Relaxed structures: InGaSSe

In a sheet of InGaSSe, a fraction x of the Ga atoms was replaced by Al. Every composition used one cell of 12 atoms with 3 of these sites, and the atoms and the in-plane lattice relaxed.

A sheet of InGaSSe, relaxed in LDA (GPAW):
12
Lattice="-5.6275 3.2491 0 0 -6.4981 0 0 0 18.025" pbc="T T F"
S 0 -4.332 6.548
S -1.876 -1.083 6.548
S -3.752 2.166 6.548
In -3.752 -2.166 7.756
In 0 -2.166 7.756
In -1.876 1.083 7.756
Ga -3.752 -2.166 10.328
Ga 0 -2.166 10.328
Ga -1.876 1.083 10.328
Se 0 -4.332 11.489
Se -1.876 -1.083 11.489
Se -3.752 2.166 11.489

A sheet of InGaSSe, relaxed in LAK (VASP):
12
Lattice="-5.839 3.3711 0 0 -6.7422 0 0 0 18.025" pbc="T T F"
S 0 -4.495 6.53
S -1.946 -1.124 6.53
S -3.893 2.247 6.53
In -3.893 -2.247 7.694
In 0 -2.247 7.694
In -1.946 1.124 7.694
Ga -3.893 -2.247 10.381
Ga 0 -2.247 10.381
Ga -1.946 1.124 10.381
Se 0 -4.495 11.516
Se -1.946 -1.124 11.516
Se -3.893 2.247 11.516

A sheet of In3AlGa2S3Se3, relaxed in r2SCAN (VASP):
12
Lattice="-5.7277 3.3069 0 0 -6.6137 0 0 0 17.9602" pbc="T T F"
S -0.019 -4.42 6.484
S -1.909 -1.08 6.484
S -3.799 2.193 6.484
In -3.818 -2.205 7.646
In 0 -2.205 7.646
In -1.909 1.102 7.766
Ga -3.818 -2.205 10.279
Ga 0 -2.205 10.279
Al -1.909 1.102 10.436
Se -5.716 -1.096 11.462
Se -1.909 -1.115 11.462
Se -3.83 2.211 11.462

A sheet of In3AlGa2S3Se3, relaxed in PBEsol (VASP):
12
Lattice="-5.6787 3.2786 0 0 -6.5572 0 0 0 17.9602" pbc="T T F"
S -0.019 -4.383 6.472
S -1.893 -1.07 6.472
S -3.766 2.175 6.472
In -3.786 -2.186 7.656
In 0 -2.186 7.656
In -1.893 1.093 7.764
Ga -3.786 -2.186 10.272
Ga 0 -2.186 10.272
Al -1.893 1.093 10.419
Se -5.662 -1.083 11.477
Se -1.893 -1.112 11.477
Se -3.803 2.195 11.477

A sheet of In3AlGa2S3Se3, relaxed in LDA (GPAW):
12
Lattice="-5.6233 3.2466 0 0 -6.4932 0 0 0 17.9602" pbc="T T F"
S -0.019 -4.34 6.498
S -1.874 -1.061 6.498
S -3.73 2.154 6.498
In -3.749 -2.164 7.675
In 0 -2.164 7.675
In -1.874 1.082 7.776
Ga -3.749 -2.164 10.252
Ga 0 -2.164 10.252
Al -1.874 1.082 10.4
Se -5.607 -1.073 11.455
Se -1.874 -1.101 11.455
Se -3.765 2.174 11.455

A sheet of In3AlGa2S3Se3, relaxed in LAK (VASP):
12
Lattice="-5.8355 3.3691 0 0 -6.7382 0 0 0 17.9602" pbc="T T F"
S -0.013 -4.5 6.484
S -1.945 -1.108 6.484
S -3.877 2.238 6.484
In -3.89 -2.246 7.624
In 0 -2.246 7.624
In -1.945 1.123 7.728
Ga -3.89 -2.246 10.31
Ga 0 -2.246 10.31
Al -1.945 1.123 10.446
Se -0.005 -4.495 11.465
Se -1.945 -1.117 11.465
Se -3.885 2.243 11.465

A sheet of In3Al2GaS3Se3, relaxed in r2SCAN (VASP):
12
Lattice="-5.7235 3.3044 0 0 -6.6089 0 0 0 17.928" pbc="T T F"
S -3.791 -4.392 6.459
S 0 -4.434 6.459
S -1.933 -1.087 6.459
In 0 -2.203 7.566
In -3.816 -2.203 7.714
In -1.908 1.101 7.714
Ga 0 -2.203 10.21
Al -3.816 -2.203 10.385
Al -1.908 1.101 10.385
Se 0 -4.392 11.448
Se -1.896 -1.108 11.448
Se -3.827 2.196 11.448

A sheet of In3Al2GaS3Se3, relaxed in PBEsol (VASP):
12
Lattice="-5.6735 3.2756 0 0 -6.5512 0 0 0 17.928" pbc="T T F"
S -3.76 -4.354 6.445
S 0 -4.394 6.445
S -1.914 -1.079 6.445
In 0 -2.184 7.586
In -3.782 -2.184 7.71
In -1.891 1.092 7.71
Ga 0 -2.184 10.211
Al -3.782 -2.184 10.369
Al -1.891 1.092 10.369
Se 0 -4.348 11.468
Se -1.874 -1.102 11.468
Se -3.799 2.174 11.468

A sheet of In3Al2GaS3Se3, relaxed in LDA (GPAW):
12
Lattice="-5.6178 3.2434 0 0 -6.4868 0 0 0 17.928" pbc="T T F"
S -3.724 -4.312 6.47
S 0 -4.35 6.47
S -1.894 -1.069 6.47
In 0 -2.162 7.607
In -3.745 -2.162 7.724
In -1.873 1.081 7.724
Ga 0 -2.162 10.193
Al -3.745 -2.162 10.351
Al -1.873 1.081 10.351
Se 0 -4.305 11.445
Se -1.856 -1.091 11.445
Se -3.762 2.153 11.445

A sheet of InAlSSe, relaxed in r2SCAN (VASP):
12
Lattice="-5.7161 3.3002 0 0 -6.6004 0 0 0 17.8958" pbc="T T F"
S 0 -4.4 6.432
S -1.905 -1.1 6.432
S -3.811 2.2 6.432
In -3.811 -2.2 7.645
In 0 -2.2 7.645
In -1.905 1.1 7.645
Al -3.811 -2.2 10.321
Al 0 -2.2 10.321
Al -1.905 1.1 10.321
Se 0 -4.4 11.435
Se -1.905 -1.1 11.435
Se -3.811 2.2 11.435

A sheet of InAlSSe, relaxed in PBEsol (VASP):
12
Lattice="-5.6642 3.2702 0 0 -6.5404 0 0 0 17.8958" pbc="T T F"
S 0 -4.36 6.416
S -1.888 -1.09 6.416
S -3.776 2.18 6.416
In -3.776 -2.18 7.647
In 0 -2.18 7.647
In -1.888 1.09 7.647
Al -3.776 -2.18 10.31
Al 0 -2.18 10.31
Al -1.888 1.09 10.31
Se 0 -4.36 11.461
Se -1.888 -1.09 11.461
Se -3.776 2.18 11.461

A sheet of InAlSSe, relaxed in LDA (GPAW):
12
Lattice="-5.61 3.2389 0 0 -6.4778 0 0 0 17.8958" pbc="T T F"
S 0 -4.319 6.441
S -1.87 -1.08 6.441
S -3.74 2.159 6.441
In -3.74 -2.159 7.662
In 0 -2.159 7.662
In -1.87 1.08 7.662
Al -3.74 -2.159 10.294
Al 0 -2.159 10.294
Al -1.87 1.08 10.294
Se 0 -4.319 11.437
Se -1.87 -1.08 11.437
Se -3.74 2.159 11.437
